Relaxed structures: CuCd6InO8

One point defect at a time was put into CuCd6InO8: O vacancy (next to 3 Cd and 1 In); Cd vacancy (site 3 of 3). The perfect cell has 32 atoms. Its lattice was held, and the atoms relaxed.

CuCd6InO8 (P-42m), spin-polarized, relaxed in r2SCAN:
{"group": "P-42m", "cell": {"a": 5.167, "c": 9.324}, "sites": [["Cd", "1b", 0.5, 0.5, 0.5], ["Cd", "1d", 0.5, 0.5, 0], ["Cd", "4m", 0, 0.5, 0.2648], ["Cu", "1c", 0, 0, 0.5], ["In", "1a", 0, 0, 0], ["O", "4n", 0.2356, 0.2356, 0.6113], ["O", "4n", 0.2395, 0.2395, 0.122]]}

A neutral O vacancy (next to 3 Cd and 1 In) in CuCd6InO8 (P-42m), 32-atom cell, spin-polarized, relaxed in r2SCAN:
31
Lattice="-5.1669 5.1669 0 -5.1669 -5.1669 0 5.1669 0 9.3238" pbc="T T T"
Cd -2.695 -2.472 0.206
In -5.087 -0.08 0.164
O -6.418 1.251 1.13
O -3.937 3.937 1.141
O -1.238 1.238 1.165
Cd -5.024 -2.47 2.285
Cd -2.697 -0.143 2.285
Cd -7.75 0.013 2.488
Cd -5.18 2.584 2.488
O -6.316 -1.245 3.533
O -3.922 1.149 3.533
O -3.971 -3.876 3.586
O -1.291 -1.195 3.586
Cu -0.037 0.037 4.534
Cd -2.527 2.527 4.557
Cd -2.615 -2.552 4.738
Cu -5.113 -0.054 4.68
O 1.235 -1.235 5.56
O -1.212 -3.954 5.707
O -1.203 1.203 5.702
O -3.966 -1.201 5.839
Cd 0.032 -2.55 6.817
Cd 2.55 -0.032 6.817
Cd -2.549 0.042 6.952
Cd -0.042 2.549 6.952
O -1.178 -1.231 8.234
O 1.231 1.178 8.234
O -3.918 1.312 8.252
O -1.312 3.918 8.252
In -0.01 -5.157 9.315
Cd -2.585 -2.582 9.313

A neutral O vacancy (next to 3 Cd and 1 In) in CuCd6InO8 (P-42m), 32-atom cell, spin-polarized, relaxed in PBEsol (doubtful):
31
Lattice="-5.0236 5.0236 0 -5.0236 -5.0236 0 5.0236 0 9.8108" pbc="T T T"
In -0.01 0.01 0.008
In -4.928 -0.096 0.143
Cd -2.651 -2.373 0.211
O -6.244 1.22 1.157
O -1.213 1.213 1.231
O -3.82 3.82 1.199
Cd -4.874 -2.397 2.399
Cd -2.627 -0.15 2.399
Cd -7.529 0.018 2.577
Cd -5.041 2.506 2.577
O -3.881 -3.794 3.739
O -6.126 -1.192 3.701
O -1.229 -1.142 3.739
O -3.831 1.103 3.701
Cd -2.46 2.46 4.804
Cd -2.537 -2.487 4.938
Cu -4.978 -0.046 4.926
Cu -0.007 0.007 4.852
O 1.196 -1.196 5.924
O -1.162 -3.861 6.016
O -1.164 1.164 6.025
O -3.859 -1.165 6.133
Cd 0.021 -2.49 7.217
Cd 2.49 -0.021 7.217
Cd -2.49 0.043 7.323
Cd -0.043 2.49 7.323
O -1.159 -1.198 8.653
O 1.198 1.159 8.653
O -3.806 1.28 8.69
O -1.28 3.806 8.69
Cd -2.514 -2.51 9.801

A neutral Cd vacancy (site 3 of 3) in CuCd6InO8 (P-42m), 32-atom cell, spin-polarized, relaxed in r2SCAN:
{"group": "I-4m2", "cell": {"a": 7.307, "c": 18.648}, "sites": [["Cd", "2c", 0, 0.5, 0.25], ["Cd", "4f", 0, 0.5, 0.0017], ["Cd", "16j", 0.2455, 0.2534, 0.8664], ["Cu", "4e", 0, 0, 0.2462], ["In", "2a", 0, 0, 0], ["In", "2b", 0, 0, 0.5], ["O", "8i", 0, 0.2097, 0.8092], ["O", "8i", 0, 0.2357, 0.3085], ["O", "8i", 0, 0.2396, 0.5606], ["O", "8i", 0, 0.2405, 0.0601]]}

A neutral Cd vacancy (site 3 of 3) in CuCd6InO8 (P-42m), 32-atom cell, spin-polarized, relaxed in PBEsol (doubtful: it relaxed to a cell whose proportions differ from the given one's by over 8%):
{"group": "I-4m2", "cell": {"a": 7.104, "c": 19.622}, "sites": [["Cd", "2c", 0, 0.5, 0.25], ["Cd", "4f", 0, 0.5, 0.5003], ["Cd", "16j", 0.2481, 0.2512, 0.8676], ["Cu", "4e", 0, 0, 0.245], ["In", "2a", 0, 0, 0], ["In", "2b", 0, 0, 0.5], ["O", "8i", 0, 0.2102, 0.8101], ["O", "8i", 0, 0.2317, 0.3071], ["O", "8i", 0, 0.2393, 0.5616], ["O", "8i", 0, 0.2423, 0.0601]]}
